Crystal record: Li2MgCrF7 (Ima2)

The starting structure is that of Na2MgAlF7 (Ima2), with Al replaced by Cr, and Na replaced by Li.

Method
VASP relaxed the atoms and the lattice in PBE+U, with PBE PAW potentials (Li_sv, F, Mg, Cr_pv), a 520 eV cutoff, Gaussian smearing of 0.05 eV, U = 3.7 eV on Cr d and 4×4×4 k-points along the computed cell's own vectors. r2SCAN was run once at that geometry, with no U, from the same starting spins. Its potential for Cr has the 3p shell in the core. The spins are collinear and spin–orbit coupling is left out, so no moment has an orbital part. An atom's moment is the part within a sphere round it, so the atoms' moments needn't add up to the cell's. In a test, such moments on V to Ni lay typically 0.2 to 0.4 μB from measured ordered moments. In a test, a search of spin orders like the one below ended with antiparallel spins for three in four known antiferromagnets, and with parallel ones for seven in eight ferromagnets.

Computing times, on virtual CPUs of a shared server
Method | k-points | Work | Runs | Total CPU time
PBE+U (VASP) | 4×4×4 | 1 cell of 22 atoms, relaxed | 3 | 70 min
r2SCAN (VASP) | 4×4×4 | 1 cell of 22 atoms, fixed geometry | 1 | 65 min
A total includes any relaxation, mostly from another method's geometry, and further runs for band edges, spin states, other properties or references, whose cells and meshes can differ.

The atoms moved far, or the cell changed much in shape, as it relaxed. So its bonds may not be those of the starting structure. The PBE+U formation energy is against the pure elements, each relaxed by the same method but with no U on Cr. It includes the fitted corrections of Wang et al. (2021) that the Materials Project uses: −0.462 eV for each F and −1.999 eV for each Cr. In a test on known compounds, such values lay typically 0.05 eV per atom from measured enthalpies, and over 0.18 in one case of ten. It doesn't show whether the crystal is stable against other compounds.

Structure
The crystal is orthorhombic (Ima2). Its 22-atom cell in extended XYZ format, in Å:
22
Lattice="-5.2734 3.3924 3.743 5.2734 -3.3924 3.743 5.2734 3.3924 -3.743" pbc="T T T"
Li -2.637 4.394 2.525
Li 2.637 2.391 2.525
Li 0 0 7.375
Li 0 3.392 3.632
F 3.991 -0.398 4.269
F 1.283 3.79 0.526
F 3.991 3.79 0.526
F 1.283 -0.398 4.269
F 4.052 -0.379 1.425
F 6.495 0.379 1.425
F 4.052 3.771 -2.318
F 1.221 -0.379 1.425
F 7.91 0.864 -0.878
F -2.637 2.529 2.865
F 0.784 1.824 2.902
F 4.49 1.569 -0.841
F 6.057 -1.824 2.902
F 4.49 1.824 2.902
Mg -2.637 1.711 4.747
Mg 7.91 1.681 1.004
Cr 0 0 2.912
Cr 5.273 0 2.912

Spin moments in μB, in the same order of atoms:
PBE+U: 0.00 0.00 0.00 0.00 0.01 0.01 0.01 0.01 0.00 0.00 0.00 0.00 0.00 0.00 0.00 0.00 0.00 0.00 0.00 0.00 2.91 2.91
r2SCAN: 0.00 0.00 0.00 0.00 0.02 0.02 0.02 0.02 0.01 0.01 0.01 0.01 0.00 0.00 0.00 0.00 0.00 0.00 0.00 0.00 2.87 2.87

Results
Property | Method and value
Net spin moment of the 22-atom cell | PBE+U gives 6.00 μB, r2SCAN gives 6.00 μB
Formation energy | PBE+U gives −3.313 eV/atom
Volume | PBE+U gives 12.17 Å³ per atom

In PBE+U the state given has parallel spins, and a gap at the computed k-points. Its spins started with sizes of 4 μB on Cr. The crystal was first relaxed from a start with parallel spins, and one other pattern of signs was then tried at that geometry. The first state is the one given. The other had antiparallel spins that cancel, and lay within 1 meV per atom of Cr of it, above or below. So small a difference leaves the true order open. The relaxation kept the symmetry of the atoms and their starting spins. Any distortions of under 0.02 Å were then averaged out.